Crystal record: Li2AgMnCl6 (P1)

The starting structure is a calculated one from the Alexandria database (agm004961044).

We optimised the atoms and lattice with plane-wave r2SCAN in our DFT code. For comparison we relaxed it with PBEsol (our DFT code) and the machine-learned potential PET-OMat-S.

Computing times, on virtual CPUs of a shared AMD EPYC server
Method | k-points | One run
r2SCAN (our DFT code) | 5×5×5 | 2.2 min on 2 CPUs
r2SCAN (VASP) | 5×5×5 | not given
PBEsol (our DFT code) | 5×5×5 | 2.5 min on 1 CPU
MGGAC (VASP) | 5×5×5 | not given
mBJ (VASP) | 5×5×5 | not given
HISS (our DFT code) | 2×2×2 | 79 s on 1 CPU
HSE06 (our DFT code) | 2×2×2 | 68 s on 1 CPU
HSE06 (VASP) | 3×3×3 | not given
PET-OMat-S | n/a | under 1 s on 1 CPU
PBEsol+DMFT (w2dynamics) | 6×6×6 | not given
One run is the wall time to compute the 10-atom cell from scratch, at fixed geometry with those k-points, plus any analysis of its bands, orbitals and charges, which differs between methods. Semilocal runs correct the energies, forces and stresses of HISS (our DFT code) and HSE06 (our DFT code) for a coarse k-mesh, and a single run's time leaves them out. DMFT's k-points and times are for primitive cells, which can have fewer atoms, and one run covers its bands and all the iterations of its loop.

r2SCAN often misses the gap of magnetic compounds like this one. The formation energy's elemental references include antiferromagnetic fcc Mn. Bulk Li2AgMnCl6 was computed with parallel spins. At its relaxed geometry under PBEsol, the lower of two antiparallel starts ends within 15 meV per magnetic atom, so the true order is left open.

data_Li2AgMnCl6
_symmetry_space_group_name_H-M 'P1'
_symmetry_Int_Tables_number 1
_cell_length_a 6.271
_cell_length_b 6.352
_cell_length_c 6.808
_cell_angle_alpha 65.3
_cell_angle_beta 63.66
_cell_angle_gamma 62.09
loop_
_atom_site_label
_atom_site_fract_x
_atom_site_fract_y
_atom_site_fract_z
Li1 0.9995 0.9948 0.0043
Li2 0.4779 0.4568 0.5367
Cl1 0.0437 0.7526 0.7401
Cl2 0.2894 0.6006 0.201
Cl3 0.3986 0.0692 0.732
Cl4 0.61 0.8758 0.2051
Cl5 0.7483 0.4283 0.7406
Cl6 0.8785 0.2663 0.2334
Mn1 0.6712 0.6678 0.962
Ag1 0.1863 0.1734 0.4324

At 0 K, PBEsol finds no imaginary vibration at the zone centre.

Property | Method and value
Formation energy (eV/atom) | r2SCAN gives −1.492, PBEsol gives −1.234, PET-OMat-S gives −1.370
Bulk modulus (GPa) | PBEsol gives 30, PET-OMat-S gives 19
Shear modulus (GPa) | PBEsol gives 12, PET-OMat-S gives 9